Relaxed structures: Ga4N2PAs

Biaxial strain was applied to Ga4N2PAs in the (110) plane. Positive strain is tensile. Indices refer to the conventional cell of the ordered crystal (I-42m). On the tetragonal axes of the simpler crystal in which P and As aren't told apart, (110) is of the type {100}. The atoms and the rest of the lattice relaxed, so that the only stress is the imposed one.

Ga4N2PAs (I-42m), relaxed in PBEsol+D3 (GPAW):
{"group": "I-42m", "cell": {"a": 5.052, "c": 10.071}, "sites": [["As", "2a", 0, 0, 0], ["Ga", "8i", 0.245, 0.245, 0.3511], ["N", "4d", 0, 0.5, 0.25], ["P", "2b", 0, 0, 0.5]]}

Ga4N2PAs (I-42m), +1% biaxial strain in the (110) plane, relaxed in r2SCAN (VASP):
{"group": "Fmm2", "cell": {"a": 7.102, "b": 7.212, "c": 10.129}, "sites": [["As", "4a", 0, 0, 0.0007], ["Ga", "8c", 0, 0.2447, 0.6475], ["Ga", "8d", 0.2448, 0, 0.3517], ["N", "8b", 0.25, 0.25, 0.2502], ["P", "4a", 0, 0, 0.5006]]}

Ga4N2PAs (I-42m), +1% biaxial strain in the (110) plane, relaxed in PBEsol (VASP):
{"group": "Fmm2", "cell": {"a": 7.075, "b": 7.193, "c": 10.118}, "sites": [["As", "4a", 0, 0, 0.0009], ["Ga", "8c", 0, 0.2444, 0.6482], ["Ga", "8d", 0.2444, 0, 0.3507], ["N", "8b", 0.25, 0.25, 0.2503], ["P", "4a", 0, 0, 0.5008]]}

Ga4N2PAs (I-42m), +2% biaxial strain in the (110) plane, relaxed in r2SCAN (VASP):
{"group": "Fmm2", "cell": {"a": 7.069, "b": 7.284, "c": 10.229}, "sites": [["As", "4a", 0, 0, 0.0013], ["Ga", "8c", 0, 0.2448, 0.6469], ["Ga", "8d", 0.2448, 0, 0.3516], ["N", "8b", 0.25, 0.25, 0.2503], ["P", "4a", 0, 0, 0.5011]]}

Ga4N2PAs (I-42m), +2% biaxial strain in the (110) plane, relaxed in PBEsol (VASP):
{"group": "Fmm2", "cell": {"a": 7.015, "b": 7.264, "c": 10.218}, "sites": [["As", "4a", 0, 0, 0.9981], ["Ga", "8c", 0, 0.2444, 0.3522], ["Ga", "8d", 0.2444, 0, 0.6501], ["N", "8b", 0.25, 0.25, 0.2495], ["P", "4a", 0, 0, 0.4982]]}

Ga4N2PAs (I-42m), +3% biaxial strain in the (110) plane, relaxed in r2SCAN (VASP):
{"group": "Fmm2", "cell": {"a": 7.036, "b": 7.355, "c": 10.33}, "sites": [["As", "4a", 0, 0, 0.9981], ["Ga", "8c", 0, 0.2448, 0.3537], ["Ga", "8d", 0.2449, 0, 0.6484], ["N", "8b", 0.25, 0.25, 0.2497], ["P", "4a", 0, 0, 0.4983]]}

Ga4N2PAs (I-42m), +3% biaxial strain in the (110) plane, relaxed in PBEsol (VASP):
{"group": "Fmm2", "cell": {"a": 6.977, "b": 7.335, "c": 10.318}, "sites": [["As", "4a", 0, 0, 0.0026], ["Ga", "8c", 0, 0.2444, 0.6472], ["Ga", "8d", 0.2444, 0, 0.3497], ["N", "8b", 0.25, 0.25, 0.2505], ["P", "4a", 0, 0, 0.5025]]}

Ga4N2PAs (I-42m), +3% biaxial strain in the (110) plane, relaxed in PBEsol+D3 (GPAW):
{"group": "Fmm2", "cell": {"a": 6.985, "b": 7.359, "c": 10.373}, "sites": [["As", "4a", 0, 0, 0.0025], ["Ga", "8c", 0, 0.245, 0.6471], ["Ga", "8d", 0.2449, 0, 0.3493], ["N", "8b", 0.25, 0.25, 0.2511], ["P", "4a", 0, 0, 0.5026]]}

Ga4N2PAs (I-42m), +3% biaxial strain in the (110) plane, other dimensions held, relaxed in r2SCAN (VASP):
{"group": "Fmm2", "cell": {"a": 7.141, "b": 7.355, "c": 10.33}, "sites": [["As", "4a", 0, 0, 0.9987], ["Ga", "8c", 0, 0.2449, 0.3533], ["Ga", "8d", 0.2449, 0, 0.648], ["N", "8b", 0.25, 0.25, 0.2499], ["P", "4a", 0, 0, 0.4989]]}

Ga4N2PAs (I-42m), +3% biaxial strain in the (110) plane, other dimensions held, relaxed in PBEsol (VASP):
{"group": "Fmm2", "cell": {"a": 7.122, "b": 7.335, "c": 10.318}, "sites": [["As", "4a", 0, 0, 0.0016], ["Ga", "8c", 0, 0.2445, 0.6475], ["Ga", "8d", 0.2445, 0, 0.3508], ["N", "8b", 0.25, 0.25, 0.2502], ["P", "4a", 0, 0, 0.5015]]}
